Relaxed structures: TiRhPtZn

The amount of Mn in TiRhPtZn was varied, by putting it in place of one Rh atom in cells of 32 and 20 atoms. In each cell the atoms and the lattice relaxed.

TiRhPtZn (I-4m2), relaxed in PBEsol:
{"group": "I-4m2", "cell": {"a": 4.006, "c": 7.002}, "sites": [["Pt", "2c", 0, 0.5, 0.25], ["Rh", "2d", 0, 0.5, 0.75], ["Ti", "2a", 0, 0, 0], ["Zn", "2b", 0, 0, 0.5]]}

TiRhPtZn (I-4m2), relaxed in HSE06:
{"group": "I-4m2", "cell": {"a": 4.048, "c": 6.945}, "sites": [["Pt", "2c", 0, 0.5, 0.25], ["Rh", "2d", 0, 0.5, 0.75], ["Ti", "2a", 0, 0, 0], ["Zn", "2b", 0, 0, 0.5]]}

Mn substituting for Rh in TiRhPtZn (I-4m2), 12.5% Mn, spin-polarized, relaxed in r2SCAN:
{"group": "I-4m2", "cell": {"a": 8.041, "c": 14.172}, "sites": [["Mn", "2a", 0, 0, 0], ["Pt", "2c", 0, 0.5, 0.25], ["Pt", "2d", 0, 0.5, 0.75], ["Pt", "4e", 0, 0, 0.2482], ["Pt", "8g", 0.2454, 0.2454, 0], ["Rh", "2b", 0, 0, 0.5], ["Rh", "4f", 0, 0.5, 0.0008], ["Rh", "8h", 0.2497, 0.2503, 0.75], ["Ti", "8i", 0, 0.2493, 0.3757], ["Ti", "8i", 0, 0.2568, 0.8714], ["Zn", "8i", 0, 0.2474, 0.624], ["Zn", "8i", 0, 0.2502, 0.1263]]}

Mn substituting for Rh in TiRhPtZn (I-4m2), 12.5% Mn, spin-polarized, relaxed in PBEsol:
{"group": "I-4m2", "cell": {"a": 7.985, "c": 14.061}, "sites": [["Mn", "2a", 0, 0, 0], ["Pt", "2c", 0, 0.5, 0.25], ["Pt", "2d", 0, 0.5, 0.75], ["Pt", "4e", 0, 0, 0.2493], ["Pt", "8g", 0.2471, 0.2471, 0], ["Rh", "2b", 0, 0, 0.5], ["Rh", "4f", 0, 0.5, 0.0004], ["Rh", "8h", 0.2498, 0.2502, 0.25], ["Ti", "8i", 0, 0.2494, 0.3753], ["Ti", "8i", 0, 0.251, 0.8742], ["Zn", "8i", 0, 0.2478, 0.1247], ["Zn", "8i", 0, 0.2494, 0.6247]]}

Mn substituting for Rh in TiRhPtZn (I-4m2), 12.5% Mn, spin-polarized, relaxed in HSE06:
{"group": "I-4m2", "cell": {"a": 8.073, "c": 14.066}, "sites": [["Mn", "2a", 0, 0, 0], ["Pt", "2c", 0, 0.5, 0.25], ["Pt", "2d", 0, 0.5, 0.75], ["Pt", "4e", 0, 0, 0.2467], ["Pt", "8g", 0.2463, 0.2463, 0], ["Rh", "2b", 0, 0, 0.5], ["Rh", "4f", 0, 0.5, 0.0008], ["Rh", "8h", 0.2494, 0.2506, 0.75], ["Ti", "8i", 0, 0.249, 0.3754], ["Ti", "8i", 0, 0.259, 0.8709], ["Zn", "8i", 0, 0.2464, 0.6242], ["Zn", "8i", 0, 0.2517, 0.1267]]}

Mn substituting for Rh in TiRhPtZn (I-4m2), 20% Mn, spin-polarized, relaxed in r2SCAN:
{"group": "I-4", "cell": {"a": 8.984, "c": 7.115}, "sites": [["Mn", "2b", 0, 0, 0.5], ["Pt", "2a", 0, 0, 0], ["Pt", "8g", 0.0971, 0.2921, 0.4978], ["Rh", "8g", 0.1018, 0.3039, 0.0013], ["Ti", "2c", 0, 0.5, 0.25], ["Ti", "8g", 0.102, 0.793, 0.7624], ["Zn", "2d", 0, 0.5, 0.75], ["Zn", "8g", 0.0992, 0.8009, 0.243]]}

Mn substituting for Rh in TiRhPtZn (I-4m2), 20% Mn, spin-polarized, relaxed in PBEsol:
{"group": "I-4", "cell": {"a": 8.934, "c": 7.014}, "sites": [["Mn", "2c", 0, 0.5, 0.25], ["Pt", "2d", 0, 0.5, 0.75], ["Pt", "8g", 0.099, 0.7958, 0.2487], ["Rh", "8g", 0.1005, 0.8018, 0.7507], ["Ti", "2a", 0, 0, 0], ["Ti", "8g", 0.1002, 0.2975, 0.5039], ["Zn", "2b", 0, 0, 0.5], ["Zn", "8g", 0.0989, 0.3018, 0.9989]]}

Mn substituting for Rh in TiRhPtZn (I-4m2), 20% Mn, spin-polarized, relaxed in HSE06:
{"group": "I-4", "cell": {"a": 9.018, "c": 7.081}, "sites": [["Mn", "2c", 0, 0.5, 0.25], ["Pt", "2d", 0, 0.5, 0.75], ["Pt", "8g", 0.0966, 0.7929, 0.2477], ["Rh", "8g", 0.1027, 0.8038, 0.7512], ["Ti", "2a", 0, 0, 0], ["Ti", "8g", 0.1028, 0.2918, 0.5144], ["Zn", "2b", 0, 0, 0.5], ["Zn", "8g", 0.0995, 0.3, 0.9912]]}
